Relaxed structures: Au2Zn2In

One point defect at a time was put into Au2Zn2In: Au-on-Zn antisite; In vacancy; Zn-on-In antisite. The perfect cell has 25 atoms. Its lattice was held, and the atoms relaxed.

Au2Zn2In (I4/mmm), relaxed in PBEsol:
{"group": "I4/mmm", "cell": {"a": 3.688, "c": 13.154}, "sites": [["Au", "4e", 0, 0, 0.3934], ["In", "2a", 0, 0, 0], ["Zn", "4d", 0, 0.5, 0.25]]}

A neutral Au-on-Zn antisite in Au2Zn2In (I4/mmm), 25-atom cell, relaxed in r2SCAN:
{"group": "I-4", "cell": {"a": 8.343, "c": 13.177}, "sites": [["Au", "2d", 0, 0.5, 0.75], ["Au", "4e", 0, 0, 0.3935], ["Au", "8g", 0.0959, 0.7003, 0.1089], ["Au", "8g", 0.114, 0.7201, 0.8977], ["In", "2a", 0, 0, 0], ["In", "8g", 0.0913, 0.6952, 0.5062], ["Zn", "2c", 0, 0.5, 0.25], ["Zn", "8g", 0.0975, 0.2024, 0.7507], ["Zn", "8g", 0.0981, 0.201, 0.2539]]}

A neutral Au-on-Zn antisite in Au2Zn2In (I4/mmm), 25-atom cell, relaxed in PBEsol:
{"group": "I-4", "cell": {"a": 8.247, "c": 13.154}, "sites": [["Au", "2d", 0, 0.5, 0.75], ["Au", "4e", 0, 0, 0.3945], ["Au", "8g", 0.0886, 0.7006, 0.1068], ["Au", "8g", 0.1189, 0.7203, 0.8968], ["In", "2a", 0, 0, 0], ["In", "8g", 0.0919, 0.6949, 0.5103], ["Zn", "2c", 0, 0.5, 0.25], ["Zn", "8g", 0.0963, 0.199, 0.7528], ["Zn", "8g", 0.1003, 0.2038, 0.257]]}

A neutral In vacancy in Au2Zn2In (I4/mmm), 25-atom cell, relaxed in r2SCAN:
{"group": "I4/m", "cell": {"a": 8.343, "c": 13.177}, "sites": [["Au", "4e", 0, 0, 0.3912], ["Au", "16i", 0.1073, 0.6866, 0.1071], ["In", "8h", 0.1184, 0.6955, 0.5], ["Zn", "4d", 0, 0.5, 0.25], ["Zn", "16i", 0.099, 0.1983, 0.2423]]}

A neutral In vacancy in Au2Zn2In (I4/mmm), 25-atom cell, relaxed in PBEsol:
{"group": "I4/m", "cell": {"a": 8.247, "c": 13.154}, "sites": [["Au", "4e", 0, 0, 0.3919], ["Au", "16i", 0.1067, 0.6864, 0.1061], ["In", "8h", 0.1168, 0.6968, 0.5], ["Zn", "4d", 0, 0.5, 0.25], ["Zn", "16i", 0.0993, 0.1986, 0.2425]]}

A neutral Zn-on-In antisite in Au2Zn2In (I4/mmm), 25-atom cell, relaxed in r2SCAN:
{"group": "I4/m", "cell": {"a": 8.343, "c": 13.177}, "sites": [["Au", "4e", 0, 0, 0.3947], ["Au", "16i", 0.0922, 0.7155, 0.1069], ["In", "8h", 0.0959, 0.6966, 0.5], ["Zn", "2a", 0, 0, 0], ["Zn", "4d", 0, 0.5, 0.25], ["Zn", "16i", 0.1015, 0.2018, 0.2565]]}

A neutral Zn-on-In antisite in Au2Zn2In (I4/mmm), 25-atom cell, relaxed in PBEsol:
{"group": "I4/m", "cell": {"a": 8.247, "c": 13.154}, "sites": [["Au", "4e", 0, 0, 0.396], ["Au", "16i", 0.0916, 0.7192, 0.1062], ["In", "8h", 0.0922, 0.6953, 0.5], ["Zn", "2a", 0, 0, 0], ["Zn", "4d", 0, 0.5, 0.25], ["Zn", "16i", 0.1013, 0.2023, 0.2578]]}
